Relaxed structures: PdCoO2

Films of PdCoO2 with (10-10) faces were cut to different thicknesses. Each has the bulk's composition, and bare surfaces. Indices refer to the conventional cell of the ordered crystal (R-3m). The in-plane lattice was held at the bulk's, and all atoms relaxed.

The (10-10) surface of PdCoO2 (R-3m), 4.1 Å film, relaxed in PBE:
20
Lattice="2.8623 0 0 0 17.8451 0 0 0 16.305" pbc="T T F"
O 1.431 3.815 6.331
O 0 13.69 6.409
Pd 1.431 5.781 6.872
O 1.431 7.66 6.869
Pd 0 11.78 7.003
Co 0 2.913 7.094
O 0 9.834 7.262
Co 1.431 14.164 7.388
O 1.431 2.036 7.997
Pd 1.431 0 8.152
Co 1.431 8.923 8.152
O 1.431 15.809 8.308
Co 1.431 3.681 8.917
O 0 8.011 9.043
Co 0 14.932 9.211
Pd 0 6.065 9.302
O 1.431 10.185 9.436
Pd 1.431 12.064 9.433
O 0 4.155 9.896
O 1.431 14.03 9.974

The (10-10) surface of PdCoO2 (R-3m), 4.1 Å film, relaxed in r2SCAN:
20
Lattice="2.8262 0 0 0 17.7514 0 0 0 16.305" pbc="T T F"
O 1.413 3.858 6.341
O 0 13.66 6.551
Pd 1.413 5.838 6.807
O 1.413 7.701 6.818
Co 0 2.887 7.007
Pd 0 11.746 7.101
O 0 9.813 7.308
Co 1.413 14.118 7.537
O 1.413 1.996 7.887
Pd 1.413 0 8.152
Co 1.413 8.876 8.152
O 1.413 15.755 8.418
Co 1.413 3.634 8.768
O 0 7.939 8.997
Pd 0 6.006 9.204
Co 0 14.865 9.298
O 1.413 10.051 9.487
Pd 1.413 11.913 9.498
O 0 4.091 9.754
O 1.413 13.893 9.964

The (10-10) surface of PdCoO2 (R-3m), 5.0 Å film, relaxed in PBE:
24
Lattice="2.8623 0 0 0 17.8451 0 0 0 17.1312" pbc="T T F"
O 1.431 7.497 5.885
Pd 1.431 5.665 6.287
O 1.431 3.683 6.455
O 0 9.806 6.457
Co 1.431 8.793 7.109
O 0 13.684 7.059
Pd 0 11.688 7.16
Co 0 2.911 7.347
Co 1.431 14.042 8.084
O 1.431 1.944 8.187
O 0 8.071 8.208
Pd 1.431 17.754 8.532
Pd 0 6.039 8.599
O 0 4.005 8.944
O 1.431 15.722 8.923
Co 0 9.751 9.047
Co 1.431 3.038 9.784
Pd 1.431 12.105 9.972
Co 0 15 10.022
O 1.431 10.109 10.072
O 0 2.265 10.676
O 1.431 13.988 10.674
Pd 0 0.284 10.844
O 0 16.297 11.246

The (10-10) surface of PdCoO2 (R-3m), 5.0 Å film, relaxed in r2SCAN:
24
Lattice="2.8262 0 0 0 17.7514 0 0 0 17.1312" pbc="T T F"
O 1.413 7.477 5.898
Pd 1.413 5.659 6.307
O 1.413 3.681 6.479
O 0 9.77 6.461
Co 1.413 8.764 7.111
Pd 0 11.661 7.116
O 0 13.649 7.108
Co 0 2.908 7.366
O 1.413 1.937 8.226
O 0 8.051 8.196
Co 1.413 13.926 8.162
Pd 1.413 17.649 8.542
Pd 0 6.02 8.589
O 0 3.98 8.905
O 1.413 15.617 8.936
Co 0 9.743 8.969
Co 1.413 3.009 9.765
O 1.413 10.02 10.023
Pd 1.413 12.007 10.015
Co 0 14.905 10.02
O 0 2.236 10.652
O 1.413 13.899 10.67
Pd 0 0.258 10.824
O 0 16.191 11.234

The (10-10) surface of PdCoO2 (R-3m), 5.8 Å film, relaxed in PBE:
28
Lattice="2.8623 0 0 0 17.8451 0 0 0 17.9575" pbc="T T F"
O 1.431 7.726 6.447
Co 1.431 14.664 6.635
O 1.431 3.846 6.703
Pd 1.431 5.852 6.667
O 0 9.863 7.116
Pd 0 11.807 7.332
O 0 13.833 7.318
Co 0 3.025 7.562
Co 1.431 8.863 7.814
O 1.431 15.838 8.111
Pd 1.431 0.031 8.223
O 1.431 2.033 8.363
O 0 7.949 8.763
Pd 0 5.948 8.979
Co 0 14.871 8.979
O 0 3.948 9.195
O 1.431 9.864 9.594
Pd 1.431 11.866 9.734
O 1.431 13.904 9.846
Co 1.431 3.034 10.144
Co 0 8.872 10.395
Pd 0 0.089 10.625
O 0 15.909 10.639
O 0 2.033 10.841
Pd 1.431 6.045 11.29
O 1.431 8.051 11.255
Co 1.431 15.078 11.322
O 1.431 4.17 11.511

The (10-10) surface of PdCoO2 (R-3m), 5.8 Å film, relaxed in r2SCAN:
28
Lattice="2.8262 0 0 0 17.7514 0 0 0 17.9575" pbc="T T F"
O 1.413 7.722 6.493
O 1.413 3.861 6.711
Pd 1.413 5.859 6.702
Co 1.413 14.625 6.665
O 0 9.815 7.161
O 0 13.773 7.345
Pd 0 11.743 7.368
Co 0 3.024 7.558
Co 1.413 8.828 7.876
O 1.413 15.753 8.125
Pd 1.413 0.033 8.219
O 1.413 2.019 8.346
O 0 7.906 8.795
Pd 0 5.917 8.979
Co 0 14.793 8.979
O 0 3.928 9.163
O 1.413 9.816 9.611
Pd 1.413 11.802 9.739
O 1.413 13.832 9.832
Co 1.413 3.006 10.081
Co 0 8.81 10.399
Pd 0 0.092 10.589
O 0 15.813 10.613
O 0 2.019 10.796
O 1.413 7.974 11.246
Pd 1.413 5.976 11.255
Co 1.413 14.961 11.293
O 1.413 4.112 11.465

The (10-10) surface of PdCoO2 (R-3m), 6.6 Å film, relaxed in PBE:
32
Lattice="2.8623 0 0 0 17.8451 0 0 0 18.7837" pbc="T T F"
O 1.431 3.973 6.47
O 1.431 7.852 6.619
Pd 1.431 5.975 6.658
Co 1.431 14.831 6.705
Co 0 3.101 7.26
O 0 13.886 7.32
O 0 9.903 7.353
Pd 0 11.845 7.438
O 1.431 2.046 8.036
Co 1.431 8.893 8.057
Pd 1.431 0.021 8.153
O 1.431 15.866 8.223
O 0 3.938 8.956
Pd 0 5.958 8.982
O 0 7.965 8.978
Co 0 14.883 9.054
Co 1.431 2.962 9.729
O 1.431 9.88 9.805
Pd 1.431 11.887 9.802
O 1.431 13.907 9.828
O 0 1.979 10.561
Pd 0 17.824 10.631
Co 0 8.952 10.726
O 0 15.799 10.747
Pd 1.431 6.001 11.346
O 1.431 7.942 11.431
O 1.431 3.959 11.464
Co 1.431 14.744 11.524
Co 0 3.014 12.079
Pd 0 11.871 12.126
O 0 9.993 12.164
O 0 13.872 12.314

The (10-10) surface of PdCoO2 (R-3m), 6.6 Å film, relaxed in r2SCAN:
32
Lattice="2.8262 0 0 0 17.7514 0 0 0 18.7837" pbc="T T F"
O 1.413 3.992 6.48
O 1.413 7.855 6.635
Pd 1.413 5.99 6.674
Co 1.413 14.801 6.785
Co 0 3.102 7.25
O 0 9.871 7.376
O 0 13.848 7.39
Pd 0 11.794 7.489
O 1.413 2.036 8.012
Co 1.413 8.864 8.086
Pd 1.413 0.019 8.159
O 1.413 15.785 8.294
O 0 3.925 8.912
Pd 0 5.941 8.963
O 0 7.925 8.979
Co 0 14.809 9.11
Co 1.413 2.943 9.674
O 1.413 9.827 9.805
Pd 1.413 11.81 9.821
O 1.413 13.826 9.872
O 0 1.967 10.49
Pd 0 17.733 10.625
Co 0 8.887 10.697
O 0 15.715 10.772
Pd 1.413 5.958 11.295
O 1.413 3.904 11.394
O 1.413 7.881 11.407
Co 1.413 14.65 11.534
Co 0 2.95 11.999
O 0 9.897 12.149
Pd 0 11.762 12.109
O 0 13.759 12.304
